Computed properties of Pt2Co2SiPd3 (Pm)

Pt2Co2SiPd3 was modelled from Pt2Ni2SiGe3 (Pm; itself made from NiGe by substitution) by replacing Ni by Co, then replacing Ge by Pd.

VASP relaxed the cell in PBEsol, with PBE PAW potentials (Si, Co, Pd, Pt), a 500 eV cutoff, Gaussian smearing of 0.1 eV. A copy was also relaxed with the machine-learned potential PET-OMat-S.

Computing times, on virtual CPUs of a shared Intel Xeon server
Method | k-points | One run
PBEsol (VASP) | 8×11×7 | 3.6 min on 6 CPUs
r2SCAN+rVV10 (VASP) | 8×11×7 | 11 min on 8 CPUs
PET-OMat-S | n/a | under 1 s on 1 CPU
One run is the wall time to compute the 8-atom cell from scratch, at fixed geometry with those k-points, plus any analysis of its bands, orbitals and charges, which differs between methods.

The cell's proportions changed by 43% as it relaxed. A machine-learned potential finds that this structure, once disturbed, distorts and gains at least 37 meV per atom. The density of states is a broadened average over interpolated bands, and can be 20% or more from the value at the Fermi level itself. Bulk Pt2Co2SiPd3 was computed with parallel spins. At its relaxed geometry under PBEsol, one antiparallel start ends about 205 meV per magnetic atom higher, and no other order was tried.

Formation energy (eV/atom): PBEsol gives −0.146, PET-OMat-S gives −0.130
Spin moment per atom (μB): PBEsol gives 0.55
Volume per atom (Å³): PBEsol gives 13.47, PET-OMat-S gives 14.03
Density of states at E_F (states/eV per atom): PBEsol gives 0.95

It has no band gap in PBEsol, and the states at the Fermi level are mainly Co d and Pd d. r2SCAN+rVV10 in the program VASP disagrees on the density of states at E_F, giving 0.61 states/eV per atom.

At 0 K, PET-OMat-S finds almost no stiffness against one strain.

The crystal is monoclinic (Pm). Its primitive cell in JSON:
{"lattice_angstrom": [[4.5922, 0.0, 0.0358], [0.0, 4.3206, 0.0], [0.0472, 0.0, 5.431]], "species": ["Si", "Co", "Co", "Pd", "Pd", "Pd", "Pt", "Pt"], "fractional": [[0.5922, 0.0, 0.1293], [0.0617, 0.0, 0.8758], [0.9187, 0.5, 0.1118], [0.4056, 0.5, 0.8882], [0.0783, 0.0, 0.3477], [0.9281, 0.5, 0.6256], [0.5769, 0.0, 0.6543], [0.4385, 0.5, 0.3672]]}